Relaxed structures: PtS

In PtS, one S atom in 16 was replaced by C or Sn. All runs used one cell of 32 atoms, in which the atoms and the lattice relaxed.

C substituting for S in PtS (P42/m), 1 in 16, relaxed in HSE06:
32
Lattice="-6.3681 6.3059 0.0459 -6.4671 -6.4042 0.0211 6.3828 0.0621 6.5671" pbc="T T T"
Pt -9.387 -1.728 0.047
Pt -6.226 -3.398 0.159
S -7.627 -2.059 1.549
S -1.223 -1.893 1.499
S -5.167 1.911 1.515
Pt -6.42 -0.058 1.674
Pt 0.056 0.243 1.682
C -5.566 -4.378 1.753
S -4.461 -1.324 1.796
S -8.407 1.223 1.816
S -4.388 5.168 1.797
S -2.022 1.255 1.852
Pt -4.897 -3.189 3.203
Pt -3.274 -6.322 3.275
Pt -1.666 -3.351 3.299
Pt -3.23 -0.086 3.309
Pt -4.778 3.379 3.304
Pt -1.688 2.999 3.351
S -2.034 -5.104 4.79
S -4.452 -1.336 4.799
S 1.952 -1.178 4.751
S -2.036 1.183 4.82
Pt -6.41 -0.034 4.956
Pt -0.041 -0.032 5.004
S -5.148 1.908 5.067
S 1.182 1.926 5.082
S -1.231 4.441 5.117
S -1.212 -2.037 5.172
Pt -3.448 1.691 6.531
Pt 3.37 -1.559 6.563
Pt 2.979 1.658 6.578
Pt -0.007 3.209 6.592

C substituting for S in PtS (P42/m), 1 in 16, relaxed in PBEsol (doubtful: this method may have relaxed the cell to another structure than the given one):
32
Lattice="-6.2768 6.2833 0.0123 -6.3788 -6.3856 0.003 6.32 0.0558 6.5808" pbc="T T T"
Pt -6.125 -3.386 0.048
Pt -9.284 -1.776 0.021
Pt -9.916 1.689 0.084
S -7.5 -2.08 1.508
S -1.205 -1.853 1.503
S -5.097 1.893 1.483
C -5.186 -4.416 1.61
Pt -6.347 -0.062 1.64
Pt 0.13 0.27 1.625
S -4.398 -1.311 1.806
S -8.337 1.233 1.791
S -1.949 1.26 1.848
S -4.312 5.127 1.778
Pt -4.764 -3.199 3.164
Pt -3.215 -6.329 3.288
Pt -1.653 -3.312 3.296
Pt -3.159 -0.079 3.318
Pt -1.647 3.001 3.341
Pt -4.686 3.335 3.258
S -1.994 -5.086 4.773
S -4.379 -1.37 4.775
S 1.927 -1.201 4.767
Pt -6.313 -0.051 4.897
S -2.023 1.218 4.873
S -5.085 1.865 4.949
Pt -0.04 -0.033 5.017
S 1.201 1.909 5.067
S -1.205 4.418 5.101
S -1.186 -2.038 5.166
Pt 3.321 -1.558 6.579
Pt 2.988 1.644 6.584
Pt 0.016 3.196 6.578

C substituting for S in PtS (P42/m), 1 in 16, relaxed in r2SCAN:
32
Lattice="-6.3953 6.3352 0.0444 -6.4841 -6.4232 0.0217 6.4052 0.056 6.5832" pbc="T T T"
Pt -9.43 -1.728 0.046
Pt -6.255 -3.395 0.16
S -1.228 -1.903 1.506
S -5.186 1.923 1.521
S -7.66 -2.054 1.556
C -5.573 -4.391 1.745
Pt -6.442 -0.053 1.68
Pt 0.066 0.249 1.68
S -4.475 -1.328 1.796
S -8.434 1.231 1.82
S -4.41 5.19 1.797
S -2.028 1.256 1.852
Pt -4.9 -3.215 3.196
Pt -3.28 -6.346 3.285
Pt -1.674 -3.358 3.308
Pt -3.24 -0.086 3.317
Pt -4.795 3.386 3.317
Pt -1.704 3.016 3.358
S -2.036 -5.124 4.806
S -4.47 -1.338 4.814
S 1.958 -1.186 4.767
S -2.04 1.189 4.831
Pt -6.431 -0.028 4.97
Pt -0.043 -0.03 5.018
S -5.165 1.919 5.09
S 1.189 1.933 5.091
S -1.238 4.456 5.126
S -1.225 -2.036 5.177
Pt 3.376 -1.576 6.578
Pt -3.441 1.705 6.551
Pt 2.997 1.664 6.594
Pt -0.008 3.221 6.607

Sn substituting for S in PtS (P42/m), 1 in 16, relaxed in HSE06:
32
Lattice="-6.3285 6.447 0.0722 -6.475 -6.5927 -0.0473 6.3892 0.1343 6.6779" pbc="T T T"
Pt -9.347 -1.729 0.023
Pt -3.4 1.587 0.036
Pt -6.421 3.141 0.055
S -7.522 -2.098 1.459
S -1.377 -2.126 1.475
S -5.157 1.945 1.554
Pt -0.101 -0.163 1.678
Pt -6.401 -0.05 1.713
S -8.419 1.235 1.813
S -1.937 1.245 1.841
S -4.348 5.194 1.846
Sn -5.166 -4.726 1.885
S -4.433 -1.274 1.915
Pt -1.765 -3.484 3.304
Pt -9.642 -0.074 3.304
Pt -1.54 3.073 3.324
Pt -4.712 3.423 3.317
Pt -3.183 0.043 3.37
Pt -4.763 -2.961 3.561
S -2.111 -5.253 4.803
S 1.945 -1.212 4.775
S -1.948 1.314 4.825
S -4.41 -1.111 4.972
Pt -0.007 0.035 4.974
S -1.273 -1.981 5.123
Pt -6.437 0.023 5.061
S -5.173 1.999 5.075
S -1.213 4.561 5.205
S 1.228 2.067 5.252
Pt 0.163 -3.161 6.507
Pt -3.462 1.867 6.559
Pt 3.302 -1.604 6.653

Sn substituting for S in PtS (P42/m), 1 in 16, relaxed in PBEsol:
32
Lattice="-6.2969 6.4216 0.0814 -6.4391 -6.5632 -0.053 6.3536 0.1399 6.6397" pbc="T T T"
Pt -9.314 -1.731 0.022
Pt -3.369 1.579 0.039
Pt -6.399 3.126 0.062
S -7.487 -2.073 1.446
S -1.383 -2.109 1.466
Pt -0.11 -0.173 1.633
S -5.126 1.932 1.553
Pt -6.371 -0.041 1.714
S -8.356 1.243 1.807
S -1.919 1.248 1.824
S -4.338 5.161 1.834
Sn -5.124 -4.716 1.862
S -4.415 -1.269 1.909
Pt -1.765 -3.444 3.296
Pt -9.595 -0.066 3.285
Pt -1.53 3.087 3.306
Pt -4.682 3.389 3.305
Pt -3.166 0.052 3.354
Pt -4.727 -2.953 3.545
S 1.922 -1.215 4.742
S -2.098 -5.22 4.777
S -1.926 1.325 4.8
S -4.4 -1.107 4.943
Pt -0.012 0.036 4.938
S -1.28 -1.959 5.086
Pt -6.408 0.031 5.055
S -5.13 1.988 5.07
S 1.217 2.057 5.228
S -1.224 4.555 5.176
Pt 0.169 -3.12 6.48
Pt -3.393 1.894 6.539
Pt 3.249 -1.605 6.613

Sn substituting for S in PtS (P42/m), 1 in 16, relaxed in r2SCAN:
32
Lattice="-6.3586 6.4666 0.0823 -6.5017 -6.6088 -0.047 6.4121 0.1377 6.6826" pbc="T T T"
Pt -9.4 -1.735 0.027
Pt -3.409 1.592 0.041
Pt -6.449 3.154 0.064
S -7.566 -2.096 1.468
S -1.381 -2.129 1.48
S -5.179 1.951 1.567
Pt -0.103 -0.159 1.66
Pt -6.428 -0.048 1.722
S -8.444 1.237 1.822
S -1.946 1.244 1.839
S -4.376 5.206 1.848
Sn -5.176 -4.743 1.875
S -4.453 -1.276 1.916
Pt -1.776 -3.485 3.312
Pt -9.692 -0.066 3.315
Pt -1.555 3.09 3.331
Pt -4.735 3.429 3.332
Pt -3.2 0.045 3.378
Pt -4.777 -2.977 3.562
S -2.122 -5.262 4.815
S 1.945 -1.209 4.785
S -1.955 1.319 4.837
S -4.443 -1.114 4.98
Pt -0.013 0.039 4.986
S -1.293 -1.977 5.125
Pt -6.47 0.03 5.081
S -5.198 2.014 5.104
S -1.226 4.578 5.211
S 1.229 2.081 5.261
Pt 0.146 -3.16 6.522
Pt -3.463 1.892 6.58
Pt 3.306 -1.61 6.659
